Relaxed structures: CrV2WN4

The V and W atoms of CrV2WN4 were arranged in different patterns on the sites that they share. All patterns used one cell of 16 atoms with 6 of these sites, and the atoms and the lattice relaxed.

CrV2WN4 (P-6m2), P-6m2 order with 18% unlike pairs, relaxed in r2SCAN (VASP):
{"group": "P-6m2", "cell": {"a": 2.774, "c": 10.677}, "sites": [["Cr", "1a", 0, 0, 0], ["N", "2h", "1/3", "2/3", 0.1208], ["N", "2h", "1/3", "2/3", 0.3684], ["V", "2g", 0, 0, 0.2405], ["W", "1b", 0, 0, 0.5]]}

CrV2WN4 (P-6m2), P-6m2 order with 18% unlike pairs, relaxed in PBEsol (VASP):
{"group": "P-6m2", "cell": {"a": 2.754, "c": 10.624}, "sites": [["Cr", "1a", 0, 0, 0], ["N", "2i", "2/3", "1/3", 0.1203], ["N", "2i", "2/3", "1/3", 0.3673], ["V", "2g", 0, 0, 0.2409], ["W", "1b", 0, 0, 0.5]]}

CrV2WN4 (P3m1), P3m1 order with 14% unlike pairs, relaxed in PBEsol (VASP):
{"group": "P3m1", "cell": {"a": 2.754, "c": 21.254}, "sites": [["Cr", "1a", 0, 0, 0.4981], ["Cr", "1a", 0, 0, 0.9983], ["N", "1c", "2/3", "1/3", 0.0585], ["N", "1c", "2/3", "1/3", 0.1817], ["N", "1c", "2/3", "1/3", 0.3143], ["N", "1c", "2/3", "1/3", 0.4379], ["N", "1c", "2/3", "1/3", 0.5601], ["N", "1c", "2/3", "1/3", 0.6925], ["N", "1c", "2/3", "1/3", 0.8161], ["N", "1c", "2/3", "1/3", 0.9388], ["V", "1a", 0, 0, 0.1187], ["V", "1a", 0, 0, 0.3779], ["V", "1a", 0, 0, 0.7552], ["V", "1a", 0, 0, 0.8779], ["W", "1a", 0, 0, 0.2481], ["W", "1a", 0, 0, 0.6258]]}

CrV2WN4 (P3m1), P3m1 order with 9% unlike pairs, relaxed in r2SCAN (VASP):
{"group": "P3m1", "cell": {"a": 2.777, "c": 10.678}, "sites": [["Cr", "1a", 0, 0, 0.9923], ["N", "1c", "2/3", "1/3", 0.118], ["N", "1c", "2/3", "1/3", 0.3797], ["N", "1c", "2/3", "1/3", 0.6282], ["N", "1c", "2/3", "1/3", 0.8743], ["V", "1a", 0, 0, 0.507], ["V", "1a", 0, 0, 0.7526], ["W", "1a", 0, 0, 0.2479]]}

CrV2WN4 (P3m1), P3m1 order with 9% unlike pairs, relaxed in PBEsol (VASP):
{"group": "P3m1", "cell": {"a": 2.756, "c": 10.624}, "sites": [["Cr", "1a", 0, 0, 0.0071], ["N", "1b", "1/3", "2/3", 0.1261], ["N", "1b", "1/3", "2/3", 0.3715], ["N", "1b", "1/3", "2/3", 0.6191], ["N", "1b", "1/3", "2/3", 0.8834], ["V", "1a", 0, 0, 0.2475], ["V", "1a", 0, 0, 0.4932], ["W", "1a", 0, 0, 0.752]]}

CrV2WN4 (P-6m2), P-6m2 order with 9% unlike pairs, relaxed in r2SCAN (VASP):
{"group": "P-6m2", "cell": {"a": 2.774, "c": 21.385}, "sites": [["Cr", "1a", 0, 0, 0], ["Cr", "1b", 0, 0, 0.5], ["N", "2i", "2/3", "1/3", 0.0628], ["N", "2i", "2/3", "1/3", 0.194], ["N", "2i", "2/3", "1/3", 0.3178], ["N", "2i", "2/3", "1/3", 0.4402], ["V", "2g", 0, 0, 0.2571], ["V", "2g", 0, 0, 0.3797], ["W", "2g", 0, 0, 0.1276]]}

CrV2WN4 (P-6m2), P-6m2 order with 9% unlike pairs, relaxed in PBEsol (VASP):
{"group": "P-6m2", "cell": {"a": 2.754, "c": 21.274}, "sites": [["Cr", "1a", 0, 0, 0], ["Cr", "1b", 0, 0, 0.5], ["N", "2i", "2/3", "1/3", 0.0623], ["N", "2i", "2/3", "1/3", 0.1947], ["N", "2i", "2/3", "1/3", 0.3181], ["N", "2i", "2/3", "1/3", 0.4404], ["V", "2g", 0, 0, 0.2571], ["V", "2g", 0, 0, 0.3796], ["W", "2g", 0, 0, 0.1277]]}
